Relaxed structures: SrCu2O2

In SrCu2O2, a fraction x of the Sr atoms was replaced by Pb. Every composition used one cell of 10 atoms with 2 of these sites, and the atoms and the lattice relaxed.

SrCu2O2 (I41/amd), relaxed in WC (GPAW):
{"group": "I4_1/amd", "origin": 2, "cell": {"a": 5.411, "c": 9.81}, "sites": [["Cu", "8c", 0, 0, 0], ["O", "8e", 0, 0.25, 0.1276], ["Sr", "4b", 0, 0.25, 0.375]]}

SrPbCu4O4 (I-4m2), unstable to distortion according to a learned potential, relaxed in PBEsol (our DFT code):
{"group": "I-4m2", "cell": {"a": 5.435, "c": 9.802}, "sites": [["Cu", "8i", 0, 0.25, 0.1305], ["O", "4e", 0, 0, 0.2541], ["O", "4f", 0, 0.5, 0.0063], ["Pb", "2d", 0, 0.5, 0.75], ["Sr", "2b", 0, 0, 0.5]]}

SrPbCu4O4 (I-4m2), unstable to distortion according to a learned potential, relaxed in r2SCAN (our DFT code):
{"group": "I-4m2", "cell": {"a": 5.479, "c": 9.843}, "sites": [["Cu", "8i", 0, 0.2496, 0.1296], ["O", "4e", 0, 0, 0.2526], ["O", "4f", 0, 0.5, 0.0065], ["Pb", "2d", 0, 0.5, 0.75], ["Sr", "2b", 0, 0, 0.5]]}

SrPbCu4O4 (I-4m2), unstable to distortion according to a learned potential, relaxed in WC (GPAW):
{"group": "I-4m2", "cell": {"a": 5.422, "c": 9.866}, "sites": [["Cu", "8i", 0, 0.25, 0.13], ["O", "4e", 0, 0, 0.2557], ["O", "4f", 0, 0.5, 0.0036], ["Pb", "2d", 0, 0.5, 0.75], ["Sr", "2b", 0, 0, 0.5]]}

SrPbCu4O4 (I-4m2), unstable to distortion according to a learned potential, relaxed in r2SCAN+rVV10 (our DFT code):
{"group": "I-4m2", "cell": {"a": 5.43, "c": 9.846}, "sites": [["Cu", "8i", 0, 0.2495, 0.1295], ["O", "4e", 0, 0, 0.2536], ["O", "4f", 0, 0.5, 0.0055], ["Pb", "2d", 0, 0.5, 0.75], ["Sr", "2b", 0, 0, 0.5]]}

PbCu2O2 (I41/amd), unstable to distortion according to a learned potential, relaxed in WC (GPAW):
{"group": "I4_1/amd", "origin": 2, "cell": {"a": 5.44, "c": 9.923}, "sites": [["Cu", "8c", 0, 0, 0], ["O", "8e", 0, 0.25, 0.1241], ["Pb", "4b", 0, 0.25, 0.375]]}

PbCu2O2 (I41/amd), unstable to distortion according to a learned potential, relaxed in TM (VASP):
{"group": "I4_1/amd", "origin": 2, "cell": {"a": 5.388, "c": 10.068}, "sites": [["Cu", "8c", 0, 0, 0], ["O", "8e", 0, 0.25, 0.1257], ["Pb", "4b", 0, 0.25, 0.375]]}

PbCu2O2 (I41/amd), unstable to distortion according to a learned potential, relaxed in r2SCAN+rVV10 (our DFT code):
{"group": "I4_1/amd", "origin": 2, "cell": {"a": 5.455, "c": 9.893}, "sites": [["Cu", "8c", 0, 0, 0], ["O", "8e", 0, 0.25, 0.122], ["Pb", "4b", 0, 0.25, 0.375]]}
